Relaxed structures: Ca2WN2

Films of Ca2WN2 with (010) faces were cut to different thicknesses. Each has the bulk's composition, and bare surfaces. Indices refer to the conventional cell of the ordered crystal (C2/m). The in-plane lattice was held at the bulk's, and all atoms relaxed.

Ca2WN2 (C2/m), relaxed in PBE (Quantum ESPRESSO):
{"group": "C2/m", "cell": {"a": 11.019, "b": 5.159, "c": 6.599, "beta": 116.91}, "sites": [["Ca", "4i", 0.0249, 0, 0.7679], ["Ca", "4i", 0.1779, 0.5, 0.629], ["N", "4i", 0.0018, 0.5, 0.7823], ["N", "4i", 0.1833, 0, 0.6154], ["W", "4i", 0.144, 0.5, 0.1301]]}

The (010) surface of Ca2WN2 (C2/m), 5.2 Å film, relaxed in PBE (Quantum ESPRESSO):
20
Lattice="9.957 -0.0046 0 -1.0658 6.5122 0 0 0 15.5844" pbc="T T F"
Ca 4.504 1.527 6.537
Ca 7.76 2.937 6.467
Ca 1.132 3.571 6.467
Ca 4.387 4.98 6.537
N 6.745 0.445 6.605
N -0.203 1.422 6.568
N 9.094 5.086 6.568
N 2.147 6.063 6.605
W 1.417 0.088 6.685
W 7.475 6.419 6.685
W 3.029 3.165 8.899
W 5.862 3.342 8.899
Ca -0.058 1.726 9.047
N 4.649 1.832 9.016
N 7.658 2.805 8.979
N 1.233 3.703 8.979
N 4.242 4.676 9.016
Ca 8.949 4.781 9.047
Ca 6.643 0.312 9.118
Ca 2.248 6.195 9.118

The (010) surface of Ca2WN2 (C2/m), 7.8 Å film, relaxed in PBE (Quantum ESPRESSO):
30
Lattice="9.957 -0.0046 0 -1.0658 6.5122 0 0 0 18.1689" pbc="T T F"
W 1.419 0.061 6.528
N -0.187 1.421 6.467
Ca 7.755 2.966 6.52
Ca 1.136 3.542 6.52
N 9.078 5.087 6.467
W 7.472 6.447 6.528
N 6.744 0.489 6.556
Ca 4.483 1.507 6.577
Ca 4.408 5.001 6.577
N 2.147 6.019 6.556
Ca 6.755 0.345 9.084
Ca -0.034 1.604 9.084
N 4.659 1.818 9.084
N 7.674 2.858 9.084
W 3.03 3.148 9.084
W 5.862 3.359 9.084
N 1.217 3.649 9.084
N 4.233 4.69 9.084
Ca 8.925 4.903 9.084
Ca 2.137 6.162 9.084
W 1.419 0.061 11.641
N 6.744 0.489 11.613
Ca 4.483 1.507 11.592
Ca 7.755 2.966 11.649
Ca 1.136 3.542 11.649
Ca 4.408 5.001 11.592
N 2.147 6.019 11.613
W 7.472 6.447 11.641
N -0.187 1.421 11.702
N 9.078 5.087 11.702

The (010) surface of Ca2WN2 (C2/m), 10.3 Å film, relaxed in PBE (Quantum ESPRESSO):
40
Lattice="9.957 -0.0046 0 -1.0658 6.5122 0 0 0 20.7533" pbc="T T F"
N -0.196 1.42 6.516
Ca 4.487 1.51 6.522
Ca 7.76 2.953 6.5
Ca 1.131 3.555 6.5
Ca 4.405 4.997 6.522
N 9.087 5.088 6.516
W 1.418 0.076 6.592
N 6.745 0.476 6.571
N 2.146 6.032 6.571
W 7.473 6.432 6.592
N 4.661 1.82 9.031
W 3.03 3.158 9.008
W 5.861 3.35 9.008
N 4.23 4.687 9.031
Ca 6.713 0.319 9.113
Ca -0.036 1.642 9.095
N 7.669 2.833 9.056
N 1.223 3.675 9.056
Ca 8.927 4.865 9.095
Ca 2.178 6.188 9.113
Ca 7.689 2.93 11.64
Ca 1.202 3.577 11.64
W 1.416 0.096 11.745
N 6.734 0.416 11.697
N -0.216 1.433 11.723
Ca 4.482 1.611 11.658
Ca 4.41 4.896 11.658
N 9.107 5.074 11.723
N 2.157 6.091 11.697
W 7.475 6.412 11.745
Ca -0.041 1.743 14.232
N 4.642 1.834 14.237
N 7.657 2.773 14.183
W 3.027 3.178 14.161
W 5.864 3.329 14.161
N 1.234 3.734 14.183
N 4.249 4.673 14.237
Ca 8.932 4.764 14.232
Ca 6.643 0.296 14.253
Ca 2.248 6.211 14.253
